Relaxed structures: Ta5S8

Sheets with different numbers of (100) layers were taken from layered Ta5S8, stacked as in the bulk. Each sheet stands free in vacuum, and its atoms and in-plane lattice relaxed.

A sheet of Ta5S8 (C2/m), 1 layer, relaxed in r2SCAN+D3(BJ) (VASP):
13
Lattice="5.7524 0 0 0 3.2528 0 0 0 22.6129" pbc="T T F"
S 1.831 0 6.532
S 4.7 1.626 6.554
Ta 5.694 0 8.089
Ta 2.767 1.626 8.115
S 1.838 0 9.726
S 4.676 1.626 9.737
Ta 0 0 11.306
S 3.914 0 12.887
S 1.076 1.626 12.876
Ta 0.058 0 14.524
Ta 2.985 1.626 14.498
S 3.922 0 16.081
S 1.052 1.626 16.059

A sheet of Ta5S8 (C2/m), 1 layer, relaxed in rev-vdW-DF2 (VASP):
13
Lattice="5.7537 0 0 0 3.2506 0 0 0 22.6129" pbc="T T F"
S 1.832 0 6.499
S 4.706 1.625 6.524
Ta 5.7 0 8.077
Ta 2.769 1.625 8.098
S 1.847 0 9.723
S 4.675 1.625 9.727
Ta 0 0 11.306
S 3.907 0 12.89
S 1.079 1.625 12.886
Ta 0.053 0 14.536
Ta 2.985 1.625 14.515
S 3.922 0 16.114
S 1.048 1.625 16.089

A sheet of Ta5S8 (C2/m), 2 layers, relaxed in r2SCAN+D3(BJ) (VASP):
26
Lattice="5.7465 0 0 0 3.2519 0 0 0 35.0593" pbc="T T F"
S 1.832 0 6.518
S 4.698 1.626 6.539
Ta 5.691 0 8.077
Ta 2.767 1.626 8.104
S 1.838 0 9.716
S 4.674 1.626 9.726
Ta 0.002 0 11.294
S 3.911 0 12.878
S 1.075 1.626 12.866
Ta 0.058 0 14.519
Ta 2.984 1.626 14.493
S 1.052 1.626 16.047
S 3.918 0 16.07
S 2.031 0 19.012
S 4.912 1.626 18.99
Ta 3.025 1.626 20.54
Ta 0.1 0 20.566
S 2.008 0 22.193
S 4.92 1.626 22.181
Ta 3.082 1.626 23.765
S 4.156 0 25.333
S 1.246 1.626 25.344
Ta 0.317 0 26.956
Ta 3.139 1.626 26.982
S 4.132 0 28.52
S 1.252 1.626 28.541

A sheet of Ta5S8 (C2/m), 2 layers, relaxed in rev-vdW-DF2 (VASP):
26
Lattice="5.7494 0 0 0 3.2505 0 0 0 35.0593" pbc="T T F"
S 1.834 0 6.479
S 4.705 1.625 6.503
Ta 5.699 0 8.06
Ta 2.77 1.625 8.081
S 1.848 0 9.706
S 4.674 1.625 9.71
Ta 0.003 0 11.288
S 3.905 0 12.876
S 1.079 1.625 12.87
Ta 0.054 0 14.526
Ta 2.984 1.625 14.505
S 3.919 0 16.099
S 1.049 1.625 16.074
S 2.037 0 18.986
S 4.915 1.625 18.96
Ta 3.031 1.625 20.533
Ta 0.101 0 20.554
S 2.006 0 22.189
S 4.93 1.625 22.184
Ta 3.082 1.625 23.772
S 4.16 0 25.35
S 1.237 1.625 25.353
Ta 0.315 0 26.979
Ta 3.136 1.625 26.999
S 4.129 0 28.556
S 1.251 1.625 28.58
